HfTi3NbN5 (R3m)

The starting structure is that of TiN (Fm-3m), with 1/5 of the Ti replaced by Hf and 1/5 of the Ti replaced by Nb in one ordered arrangement.

VASP relaxed the cell in PBE, with PBE PAW potentials (N, Ti_sv, Nb_sv, Hf_pv), a 520 eV cutoff, Gaussian smearing of 0.1 eV. A copy was also relaxed with the machine-learned potential SevenNet-0.

Computing times, on virtual CPUs of a shared server
Method | k-points | One run
PBE (VASP) | 12×12×12 | 2.2 min on 8 CPUs
r2SCAN (VASP) | 12×12×12 | 6.4 min on 8 CPUs
SevenNet-0 | n/a | under 1 s on 1 CPU
One run is the wall time to compute the 10-atom cell from scratch, at fixed geometry with those k-points, plus any analysis of its bands, orbitals and charges, which differs between methods.

The density of states is a broadened average over interpolated bands, and can be 20% or more from the value at the Fermi level itself.

data_HfTi3NbN5
_symmetry_space_group_name_H-M 'R3m'
_symmetry_Int_Tables_number 160
_cell_length_a 3.074
_cell_length_b 3.074
_cell_length_c 37.672
_cell_angle_alpha 90
_cell_angle_beta 90
_cell_angle_gamma 120
loop_
_atom_site_label
_atom_site_fract_x
_atom_site_fract_y
_atom_site_fract_z
N1 0 0 0.3014
N2 0 0 0.8976
N3 0 0 0.4994
N4 0 0 0.1023
N5 0 0 0.6989
Ti1 0 0 0.0014
Ti2 0 0 0.1979
Ti3 0 0 0.8011
Nb1 0 0 0.4004
Hf1 0 0 0.5994

Property | Method and value
Formation energy (eV/atom) | PBE gives −1.584, SevenNet-0 gives −1.617
Volume per atom (Å³) | PBE gives 10.28, SevenNet-0 gives 10.33
Bulk modulus (GPa) | SevenNet-0 gives 264
Density of states at E_F (states/eV per atom) | PBE gives 0.41

It has no band gap in PBE.

At 0 K, SevenNet-0 finds it unstable, with imaginary vibration in a supercell of 40 atoms (down to 44i cm⁻¹).